Relaxed structures: NbPt

The outermost plane of Nb on both faces of a (100) film of NbPt was replaced by Ti, V or Ta. The film has 8 atoms in its cell. They relaxed, at the in-plane lattice that an earlier step gave it.

A (100) film of NbPt, about 9 Å thick, relaxed in PBEsol (our DFT code):
8
Lattice="2.7744 0 0 0 4.9953 0 0 0 19.8887" pbc="T T F"
Pt 1.387 3.493 6.477
Nb 0 0.972 6.59
Nb 0 4.115 8.699
Pt 1.387 1.615 8.867
Pt 1.387 3.38 11.021
Nb 0 0.881 11.19
Nb 0 4.023 13.298
Pt 1.387 1.502 13.412

A (100) film of NbPt, about 9 Å thick, relaxed in r2SCAN (VASP):
8
Lattice="2.7744 0 0 0 4.9953 0 0 0 19.8887" pbc="T T F"
Pt 1.387 3.521 6.388
Nb 0 1 6.568
Nb 0 4.103 8.644
Pt 1.387 1.599 8.88
Pt 1.387 3.396 11.009
Nb 0 0.893 11.244
Nb 0 3.995 13.321
Pt 1.387 1.475 13.501

A (100) film of NbPt, about 9 Å thick, with Ti for the outermost Nb, relaxed in PBEsol (our DFT code):
8
Lattice="2.7744 0 0 0 4.9953 0 0 0 19.9338" pbc="T T F"
Ti 0 1.092 6.598
Pt 1.387 3.634 6.57
Pt 1.387 1.648 8.816
Nb 0 4.114 8.821
Nb 0 0.881 11.113
Pt 1.387 3.347 11.118
Ti 0 3.903 13.336
Pt 1.387 1.361 13.364

A (100) film of NbPt, about 9 Å thick, with Ti for the outermost Nb, relaxed in r2SCAN (VASP):
8
Lattice="2.7744 0 0 0 4.9953 0 0 0 19.9338" pbc="T T F"
Ti 0 1.171 6.538
Pt 1.387 3.705 6.52
Pt 1.387 1.653 8.797
Nb 0 4.114 8.813
Nb 0 0.881 11.121
Pt 1.387 3.342 11.137
Pt 1.387 1.29 13.414
Ti 0 3.824 13.395

A (100) film of NbPt, about 9 Å thick, with V for the outermost Nb, spin-polarized, relaxed in PBEsol (our DFT code):
8
Lattice="2.7744 0 0 0 4.9953 0 0 0 19.9338" pbc="T T F"
Pt 1.387 3.441 6.59
V 0 0.855 6.776
Nb 0 4.118 8.751
Pt 1.387 1.61 8.854
Pt 1.387 3.385 11.08
Nb 0 0.878 11.182
V 0 4.141 13.158
Pt 1.387 1.554 13.343

A (100) film of NbPt, about 9 Å thick, with V for the outermost Nb, spin-polarized, relaxed in r2SCAN (VASP) (doubtful):
8
Lattice="2.7744 0 0 0 4.9953 0 0 0 19.9338" pbc="T T F"
V 0 0.961 6.593
Pt 1.387 3.579 6.559
Pt 1.387 1.633 8.813
Nb 0 4.105 8.797
Nb 0 0.89 11.137
Pt 1.387 3.363 11.121
V 0 4.034 13.341
Pt 1.387 1.416 13.375

A (100) film of NbPt, about 9 Å thick, with Ta for the outermost Nb, relaxed in PBEsol (our DFT code):
8
Lattice="2.7744 0 0 0 4.9953 0 0 0 19.9338" pbc="T T F"
Pt 1.387 3.539 6.493
Ta 0 1.003 6.609
Nb 0 4.125 8.747
Pt 1.387 1.633 8.877
Pt 1.387 3.362 11.057
Nb 0 0.87 11.187
Ta 0 3.992 13.325
Pt 1.387 1.456 13.441

A (100) film of NbPt, about 9 Å thick, with Ta for the outermost Nb, relaxed in r2SCAN (VASP):
8
Lattice="2.7744 0 0 0 4.9953 0 0 0 19.9338" pbc="T T F"
Pt 1.387 3.597 6.392
Ta 0 1.067 6.587
Nb 0 4.119 8.686
Pt 1.387 1.618 8.894
Pt 1.387 3.378 11.04
Nb 0 0.876 11.248
Ta 0 3.928 13.346
Pt 1.387 1.399 13.542
